Relaxed structures: Hf4ZrC2N3

Films of Hf4ZrC2N3 with (100) faces were cut to different thicknesses. Each has the bulk's composition, and bare surfaces. Indices refer to the conventional cell of the ordered crystal (C2/m). The in-plane lattice was held at the bulk's, and all atoms relaxed.

Hf4ZrC2N3 (C2/m), relaxed in PBEsol:
{"group": "C2/m", "cell": {"a": 10.674, "b": 3.223, "c": 7.898, "beta": 119.31}, "sites": [["C", "4i", 0.1008, 0.5, 0.8954], ["Hf", "4i", 0.0962, 0.5, 0.3965], ["Hf", "4i", 0.2027, 0, 0.8039], ["N", "2c", 0, 0, 0.5], ["N", "4i", 0.2016, 0, 0.3083], ["Zr", "2a", 0, 0, 0]]}

The (100) surface of Hf4ZrC2N3 (C2/m), 4.7 Å film, relaxed in r2SCAN:
10
Lattice="7.9528 0 0 0 3.2426 0 0 0 16.7744" pbc="T T F"
N 4.023 1.621 6.712
Hf 7.882 1.621 6.773
Hf 5.078 0 7.225
C 1.117 0 7.519
Zr 2.631 1.621 8.387
N 6.607 1.621 8.387
C 4.144 0 9.255
Hf 0.183 0 9.549
Hf 5.332 1.621 10.001
N 1.239 1.621 10.062

The (100) surface of Hf4ZrC2N3 (C2/m), 4.7 Å film, relaxed in PBEsol:
10
Lattice="7.8984 0 0 0 3.2231 0 0 0 16.7744" pbc="T T F"
N 3.99 1.612 6.719
Hf 7.83 1.612 6.767
Hf 5.053 0 7.253
C 1.116 0 7.514
Zr 2.613 1.612 8.387
N 6.562 1.612 8.387
C 4.11 0 9.26
Hf 0.173 0 9.522
Hf 5.294 1.612 10.007
N 1.235 1.612 10.056

The (100) surface of Hf4ZrC2N3 (C2/m), 9.3 Å film, relaxed in r2SCAN:
20
Lattice="7.9528 0 0 0 3.2426 0 0 0 21.4283" pbc="T T F"
N 4.109 1.621 6.749
Hf 7.866 1.621 6.668
Hf 5.146 0 7.343
C 1.129 0 7.417
Zr 2.648 1.621 8.233
N 6.66 1.621 8.415
C 3.987 0 9.309
Hf 7.945 0 9.334
Hf 5.244 1.621 10.239
N 1.253 1.621 10.252
Hf 2.648 0 11.189
N 6.639 0 11.176
C 3.905 1.621 12.119
Hf 7.9 1.621 12.094
N 1.232 0 13.013
Zr 5.244 0 13.196
C 6.763 1.621 14.011
Hf 2.746 1.621 14.085
N 3.784 0 14.679
Hf 0.026 0 14.76

The (100) surface of Hf4ZrC2N3 (C2/m), 9.3 Å film, relaxed in PBEsol:
20
Lattice="7.8984 0 0 0 3.2231 0 0 0 21.4283" pbc="T T F"
Hf 7.813 1.612 6.694
N 4.068 1.612 6.771
C 1.127 0 7.427
Hf 5.101 0 7.395
Zr 2.621 1.612 8.274
N 6.607 1.612 8.414
C 3.951 0 9.311
Hf 7.883 0 9.354
N 1.259 1.612 10.246
Hf 5.219 1.612 10.251
Hf 2.619 0 11.178
N 6.579 0 11.182
C 3.887 1.612 12.117
Hf 7.853 1.612 12.074
N 1.231 0 13.014
Zr 5.217 0 13.154
Hf 2.737 1.612 14.033
C 6.711 1.612 14.001
Hf 0.025 0 14.734
N 3.77 0 14.657

The (100) surface of Hf4ZrC2N3 (C2/m), 14.0 Å film, relaxed in r2SCAN:
30
Lattice="7.9528 0 0 0 3.2426 0 0 0 26.0822" pbc="T T F"
N 4.102 1.621 6.72
Hf 7.858 1.621 6.667
Hf 5.142 0 7.321
C 1.114 0 7.426
Zr 2.645 1.621 8.196
N 6.655 1.621 8.395
C 3.981 0 9.277
Hf 7.931 0 9.351
Hf 5.245 1.621 10.214
N 1.245 1.621 10.256
Hf 2.646 0 11.113
N 6.646 0 11.167
C 3.894 1.621 12.071
Hf 7.899 1.621 12.173
N 1.285 0 13.041
Zr 5.261 0 13.041
Hf 2.624 1.621 13.909
C 6.629 1.621 14.012
N 3.877 0 14.915
Hf 7.877 0 14.969
N 1.325 1.621 15.826
Hf 5.278 1.621 15.868
Hf 2.592 0 16.731
C 6.542 0 16.805
N 3.868 1.621 17.687
Zr 7.877 1.621 17.886
C 1.456 0 18.656
Hf 5.381 0 18.761
Hf 2.665 1.621 19.415
N 6.421 1.621 19.363

The (100) surface of Hf4ZrC2N3 (C2/m), 14.0 Å film, relaxed in PBEsol:
30
Lattice="7.8984 0 0 0 3.2231 0 0 0 26.0822" pbc="T T F"
Hf 7.801 1.612 6.706
N 4.057 1.612 6.756
C 1.11 0 7.447
Hf 5.093 0 7.386
Zr 2.612 1.612 8.251
N 6.597 1.612 8.41
C 3.945 0 9.3
Hf 7.869 0 9.379
Hf 5.218 1.612 10.234
N 1.243 1.612 10.268
Hf 2.617 0 11.124
N 6.585 0 11.189
C 3.872 1.612 12.084
Hf 7.85 1.612 12.167
N 1.276 0 13.041
Zr 5.225 0 13.041
Hf 2.601 1.612 13.915
C 6.578 1.612 13.998
N 3.866 0 14.893
Hf 7.834 0 14.958
N 1.309 1.612 15.815
Hf 5.232 1.612 15.848
Hf 2.582 0 16.703
C 6.506 0 16.783
N 3.853 1.612 17.673
Zr 7.839 1.612 17.832
C 1.442 0 18.635
Hf 5.357 0 18.697
N 6.394 1.612 19.326
Hf 2.65 1.612 19.377

The (100) surface of Hf4ZrC2N3 (C2/m), 18.6 Å film, relaxed in r2SCAN:
40
Lattice="7.9528 0 0 0 3.2426 0 0 0 30.7361" pbc="T T F"
N 4.103 1.621 6.706
Hf 7.858 1.621 6.655
Hf 5.142 0 7.308
C 1.117 0 7.412
Zr 2.648 1.621 8.184
N 6.655 1.621 8.38
C 3.98 0 9.262
Hf 7.931 0 9.339
N 1.245 1.621 10.241
Hf 5.245 1.621 10.201
Hf 2.649 0 11.107
N 6.649 0 11.148
C 3.888 1.621 12.065
Hf 7.901 1.621 12.157
N 1.293 0 13.023
Zr 5.266 0 13.01
Hf 2.624 1.621 13.923
C 6.626 1.621 13.979
N 3.861 0 14.916
Hf 7.883 0 14.938
N 1.34 1.621 15.82
Hf 5.271 1.621 15.799
Hf 2.576 0 16.814
C 6.528 0 16.757
N 3.907 1.621 17.713
Zr 7.888 1.621 17.726
Hf 5.252 0 18.579
C 1.313 0 18.671
Hf 2.552 1.621 19.629
N 6.504 1.621 19.589
N 3.956 0 20.495
Hf 7.909 0 20.535
Hf 5.223 1.621 21.397
C 1.221 1.621 21.474
N 6.498 0 22.356
Zr 2.553 0 22.552
C 4.084 1.621 23.324
Hf 0.059 1.621 23.428
N 1.098 0 24.03
Hf 5.295 0 24.081

The (100) surface of Hf4ZrC2N3 (C2/m), 18.6 Å film, relaxed in PBEsol:
40
Lattice="7.8984 0 0 0 3.2231 0 0 0 30.7361" pbc="T T F"
Hf 7.797 1.612 6.705
N 4.053 1.612 6.757
C 1.106 0 7.449
Hf 5.089 0 7.384
Zr 2.61 1.612 8.252
N 6.593 1.612 8.409
C 3.939 0 9.299
Hf 7.865 0 9.379
Hf 5.211 1.612 10.235
N 1.24 1.612 10.264
Hf 2.616 0 11.134
N 6.585 0 11.181
C 3.864 1.612 12.09
Hf 7.849 1.612 12.167
N 1.281 0 13.037
Zr 5.226 0 13.025
Hf 2.598 1.612 13.937
C 6.571 1.612 13.986
N 3.845 0 14.913
Hf 7.836 0 14.935
N 1.32 1.612 15.823
Hf 5.227 1.612 15.802
Hf 2.567 0 16.799
C 6.492 0 16.751
N 3.884 1.612 17.699
Zr 7.837 1.612 17.711
C 1.301 0 18.646
Hf 5.214 0 18.569
Hf 2.549 1.612 19.602
N 6.478 1.612 19.555
N 3.925 0 20.472
Hf 7.852 0 20.501
C 1.226 1.612 21.437
Hf 5.199 1.612 21.358
N 6.47 0 22.327
Zr 2.555 0 22.484
C 4.059 1.612 23.287
Hf 0.076 1.612 23.352
N 1.112 0 23.979
Hf 5.267 0 24.031
